Relaxed structures: GaN

One point defect at a time was put into GaN: N vacancy; N interstitial; H interstitial. The perfect cell has 32 atoms. Its lattice was held, and the atoms relaxed.

A neutral N vacancy in GaN (F-43m), 32-atom cell, spin-polarized, relaxed in PBEsol (VASP):
{"group": "I-43m", "cell": {"a": 8.993}, "sites": [["Ga", "8c", 0.1221, 0.1221, 0.8779], ["Ga", "24g", 0.1251, 0.3748, 0.6252], ["N", "6b", 0, 0, 0.5], ["N", "24g", 0.0002, 0.249, 0.249]]}

A neutral H interstitial in GaN (F-43m), 32-atom cell, relaxed in PBEsol (VASP):
{"group": "R3m", "cell": {"a": 12.718, "c": 7.788}, "sites": [["Ga", "3a", 0, 0, 0.0062], ["Ga", "9b", 0.0901, 0.1803, 0.6661], ["Ga", "9b", 0.1668, 0.3336, 0.332], ["Ga", "9b", 0.1668, 0.0834, 0.3323], ["Ga", "18c", 0.0014, 0.2505, 0.0002], ["H", "3a", 0, 0, 0.5901], ["N", "3a", 0, 0, 0.7256], ["N", "9b", 0.0835, 0.167, 0.4166], ["N", "9b", 0.1662, 0.0831, 0.0801], ["N", "9b", 0.167, 0.334, 0.0828], ["N", "18c", 0.0817, 0.4144, 0.4179]]}
